Relaxed structures: TiSnS3Se

Biaxial strain was applied to TiSnS3Se in the (0001) plane. Positive strain is tensile. The atoms and the rest of the lattice relaxed, so that the only stress is the imposed one.

TiSnS3Se (P3m1), relaxed in PBE+D3(BJ) (our DFT code):
{"group": "P3m1", "cell": {"a": 3.558, "c": 11.569}, "sites": [["S", "1a", 0, 0, 0.8655], ["S", "1c", "2/3", "1/3", 0.1279], ["S", "1c", "2/3", "1/3", 0.6232], ["Se", "1a", 0, 0, 0.3752], ["Sn", "1b", "1/3", "2/3", 0.9966], ["Ti", "1b", "1/3", "2/3", 0.5117]]}

TiSnS3Se (P3m1), relaxed in r2SCAN+rVV10 (our DFT code):
{"group": "P3m1", "cell": {"a": 3.581, "c": 11.898}, "sites": [["S", "1a", 0, 0, 0.8711], ["S", "1c", "2/3", "1/3", 0.1221], ["S", "1c", "2/3", "1/3", 0.6188], ["Se", "1a", 0, 0, 0.3806], ["Sn", "1b", "1/3", "2/3", 0.9965], ["Ti", "1b", "1/3", "2/3", 0.5109]]}

TiSnS3Se (P3m1), relaxed in LDA (CP2K):
{"group": "P3m1", "cell": {"a": 3.518, "c": 11.367}, "sites": [["S", "1a", 0, 0, 0.8642], ["S", "1c", "2/3", "1/3", 0.1281], ["S", "1c", "2/3", "1/3", 0.6246], ["Se", "1a", 0, 0, 0.3747], ["Sn", "1b", "1/3", "2/3", 0.996], ["Ti", "1b", "1/3", "2/3", 0.5123]]}

TiSnS3Se (P3m1), +0.8% biaxial strain in the (0001) plane, relaxed in PBE+D3(BJ) (our DFT code):
{"group": "P3m1", "cell": {"a": 3.587, "c": 11.504}, "sites": [["S", "1a", 0, 0, 0.8659], ["S", "1c", "2/3", "1/3", 0.1281], ["S", "1c", "2/3", "1/3", 0.6223], ["Se", "1a", 0, 0, 0.3753], ["Sn", "1b", "1/3", "2/3", 0.9969], ["Ti", "1b", "1/3", "2/3", 0.5115]]}

TiSnS3Se (P3m1), +0.8% biaxial strain in the (0001) plane, relaxed in LDA (CP2K):
{"group": "P3m1", "cell": {"a": 3.546, "c": 11.292}, "sites": [["S", "1a", 0, 0, 0.8646], ["S", "1c", "2/3", "1/3", 0.1286], ["S", "1c", "2/3", "1/3", 0.6238], ["Se", "1a", 0, 0, 0.3745], ["Sn", "1b", "1/3", "2/3", 0.9965], ["Ti", "1b", "1/3", "2/3", 0.512]]}

TiSnS3Se (P3m1), +1.6% biaxial strain in the (0001) plane, relaxed in PBE+D3(BJ) (our DFT code):
{"group": "P3m1", "cell": {"a": 3.615, "c": 11.432}, "sites": [["S", "1a", 0, 0, 0.8664], ["S", "1c", "2/3", "1/3", 0.1284], ["S", "1c", "2/3", "1/3", 0.6213], ["Se", "1a", 0, 0, 0.3754], ["Sn", "1b", "1/3", "2/3", 0.9973], ["Ti", "1b", "1/3", "2/3", 0.5112]]}

TiSnS3Se (P3m1), +1.6% biaxial strain in the (0001) plane, relaxed in LDA (CP2K):
{"group": "P3m1", "cell": {"a": 3.574, "c": 11.213}, "sites": [["S", "1a", 0, 0, 0.8648], ["S", "1c", "2/3", "1/3", 0.1292], ["S", "1c", "2/3", "1/3", 0.6231], ["Se", "1a", 0, 0, 0.3742], ["Sn", "1b", "1/3", "2/3", 0.9969], ["Ti", "1b", "1/3", "2/3", 0.5118]]}

TiSnS3Se (P3m1), +2.4% biaxial strain in the (0001) plane, relaxed in PBE+D3(BJ) (our DFT code):
{"group": "P3m1", "cell": {"a": 3.644, "c": 11.362}, "sites": [["S", "1a", 0, 0, 0.8667], ["S", "1c", "2/3", "1/3", 0.1286], ["S", "1c", "2/3", "1/3", 0.6205], ["Se", "1a", 0, 0, 0.3754], ["Sn", "1b", "1/3", "2/3", 0.9976], ["Ti", "1b", "1/3", "2/3", 0.5111]]}

TiSnS3Se (P3m1), +2.4% biaxial strain in the (0001) plane, relaxed in r2SCAN+rVV10 (our DFT code):
{"group": "P3m1", "cell": {"a": 3.667, "c": 11.695}, "sites": [["S", "1a", 0, 0, 0.872], ["S", "1c", "2/3", "1/3", 0.1222], ["S", "1c", "2/3", "1/3", 0.617], ["Se", "1a", 0, 0, 0.3808], ["Sn", "1b", "1/3", "2/3", 0.9971], ["Ti", "1b", "1/3", "2/3", 0.5108]]}

TiSnS3Se (P3m1), +2.4% biaxial strain in the (0001) plane, relaxed in LDA (CP2K):
{"group": "P3m1", "cell": {"a": 3.603, "c": 11.118}, "sites": [["S", "1a", 0, 0, 0.8651], ["S", "1c", "2/3", "1/3", 0.13], ["S", "1c", "2/3", "1/3", 0.6222], ["Se", "1a", 0, 0, 0.3739], ["Sn", "1b", "1/3", "2/3", 0.9974], ["Ti", "1b", "1/3", "2/3", 0.5114]]}

TiSnS3Se (P3m1), +2.4% biaxial strain in the (0001) plane, other dimensions held, relaxed in PBE+D3(BJ) (our DFT code):
{"group": "P3m1", "cell": {"a": 3.644, "c": 11.569}, "sites": [["S", "1a", 0, 0, 0.8686], ["S", "1c", "2/3", "1/3", 0.1263], ["S", "1c", "2/3", "1/3", 0.6189], ["Se", "1a", 0, 0, 0.3775], ["Sn", "1b", "1/3", "2/3", 0.9974], ["Ti", "1b", "1/3", "2/3", 0.5113]]}

TiSnS3Se (P3m1), +2.4% biaxial strain in the (0001) plane, other dimensions held, relaxed in LDA (CP2K):
{"group": "P3m1", "cell": {"a": 3.603, "c": 11.368}, "sites": [["S", "1a", 0, 0, 0.8672], ["S", "1c", "2/3", "1/3", 0.1268], ["S", "1c", "2/3", "1/3", 0.6204], ["Se", "1a", 0, 0, 0.3768], ["Sn", "1b", "1/3", "2/3", 0.9969], ["Ti", "1b", "1/3", "2/3", 0.5119]]}
